Relaxed structures from a DFT study of Si on Y's site in Y2O3 (Ia-3)

They can include metastable forms and reference structures, such as a clean host or a free molecule. Learned potentials proposed many of the starting structures, and made any amorphous part.

A periodic cell (O48SiY31, net moment 1 μB), relaxed in DD-RSH-CAM:
80
Lattice="0 0 -10.6087 0 10.6087 0 10.6087 0 0" pbc="T T T"
Y 7.927 2.307 -10.601
Y 2.59 2.994 -10.585
Y 5.302 5.298 -10.594
Y 7.942 7.609 -10.606
Y 5.314 10.5 -10.573
O 6.777 3.91 -9.56
O 9.198 9.242 -9.558
O 1.49 6.731 -9.54
O 4.495 8.816 -9.513
O 9.552 1.492 -9.225
O 1.028 3.857 -9.23
O 6.395 6.742 -9.201
O 6.639 1.038 -9.111
O 3.901 4.163 -9.09
O 9.255 6.377 -9.111
O 3.458 1.032 -9.048
O 1.585 9.733 -8.971
Y 0.021 7.952 -8.284
Y 5.285 2.605 -8.189
Si 2.612 0.037 -8.009
Y 8.301 0.001 -7.958
Y 7.615 5.302 -7.955
Y 2.307 5.327 -7.94
Y 5.275 8.002 -7.696
Y 0.011 2.671 -7.632
O 1.587 0.946 -7.046
O 3.461 9.654 -7.016
O 9.257 4.241 -6.793
O 3.905 6.452 -6.792
O 6.633 9.563 -6.789
O 6.404 3.845 -6.708
O 1.031 6.777 -6.681
O 9.544 9.128 -6.71
O 9.194 1.375 -6.375
O 4.46 1.749 -6.414
O 1.492 3.901 -6.372
O 6.785 6.688 -6.357
Y 5.229 0.016 -5.309
Y 2.724 2.337 -5.297
Y 7.955 2.984 -5.309
Y 0.008 5.305 -5.3
Y 5.311 5.307 -5.317
Y 2.672 7.65 -5.252
Y 7.93 8.302 -5.315
Y 10.607 10.562 -5.304
O 9.133 6.688 -4.254
O 1.418 9.198 -4.281
O 6.795 1.368 -4.244
O 3.816 3.932 -4.234
O 1.039 1.464 -3.992
O 9.563 3.815 -3.922
O 4.271 6.703 -3.914
O 6.443 9.119 -3.897
O 3.911 1.101 -3.766
O 6.696 4.254 -3.84
O 1.41 6.373 -3.823
O 9.253 9.585 -3.843
Y 5.309 2.642 -2.994
Y 10.595 7.96 -2.995
Y 8.293 5.306 -2.654
Y 2.339 10.563 -2.713
Y 7.61 10.608 -2.66
Y 3.011 5.286 -2.647
Y 5.265 7.992 -2.368
Y 0.005 2.641 -2.323
O 9.257 1.044 -1.474
O 6.676 6.346 -1.473
O 3.916 9.601 -1.476
O 6.346 1.472 -1.363
O 1.388 4.23 -1.446
O 9.544 6.79 -1.379
O 4.237 3.775 -1.332
O 1.043 9.127 -1.35
O 1.517 1.387 -1.062
O 9.125 3.919 -1.053
O 3.799 6.668 -1.075
O 6.797 9.238 -1.031
Y 0.023 0.04 -0.025
Y 10.598 5.326 -0.005
Y 2.724 8.288 -0.015
